BaCaSeTe (Cm)

BaCaSeTe was derived from BaSrSeTe (R3m) by replacing Sr by Ca, then rearranging the Se and Te atoms into a pattern of space group Cm.

Structure relaxed by HSE06 in the program VASP. Relaxed separately: r2SCAN (VASP) and the machine-learned potential PET-OMAD-S+D3(BJ).

Computing times, on virtual CPUs of a shared AMD EPYC server
Method | k-points | One run
HSE06 (VASP) | 2×2×2 | 15 min on 16 CPUs
r2SCAN (VASP) | 4×4×4 | 8.3 min on 16 CPUs
r2SCANh (VASP) | 2×2×2 | 7.9 min on 16 CPUs
PET-OMAD-S+D3(BJ) | n/a | under 1 s on 1 CPU
One run is the wall time to compute the 16-atom cell from scratch, at fixed geometry with those k-points, plus any analysis of its bands, orbitals and charges, which differs between methods. Semilocal runs correct the energies, forces and stresses of HSE06 (VASP) for a coarse k-mesh, and a single run's time leaves them out.

Spin-orbit coupling is left out of the properties listed below, though the crystal holds Te. The HSE06 k-mesh is coarse, which can put its gap about 0.05 eV off.

The crystal is monoclinic (Cm). Its primitive cell in POSCAR format:
BaCaSeTe
1.0
4.5945 7.9709 0.005
4.5945 -7.9709 -0.005
0 -5.3186 -7.5345
Se Te Ca Ba
4 4 4 4
Direct
0.7529 0.2471 0.2574
0.2388 0.7612 0.7159
0.2362 0.2626 0.7109
0.7374 0.7638 0.7109
0.7544 0.7468 0.2609
0.2532 0.2456 0.2609
0.2537 0.7463 0.2623
0.7358 0.2642 0.7074
0.9918 0.0082 0.4917
0.0003 0.4977 0.4894
0.5023 0.9997 0.4894
0.4937 0.5063 0.4944
0.9942 0.0058 0.974
0.9912 0.5102 0.979
0.4898 0.0088 0.979
0.4935 0.5065 0.974

At 0 K, PET-OMAD-S+D3(BJ) finds no imaginary vibration at the zone centre. In HSE06 another ordering, of space group P21/m, lies 12 meV/atom lower.

Method | Band gap (eV) | Formation energy (eV/atom) | Volume per atom (Å³) | Bulk modulus (GPa)
HSE06 | 2.40 | −2.043 | 34.48 | n/a
r2SCAN | 2.00 | −2.127 | 34.64 | n/a
PET-OMAD-S+D3(BJ) | n/a | −1.856 | 31.68 | 43

In HSE06 the gap is direct in this ordered cell; the valence edge is mainly Te p and Se p; the conduction edge is mainly Ba d and Ca d. PBEsol in the program Quantum ESPRESSO disagrees on the band gap, giving 1.39 eV.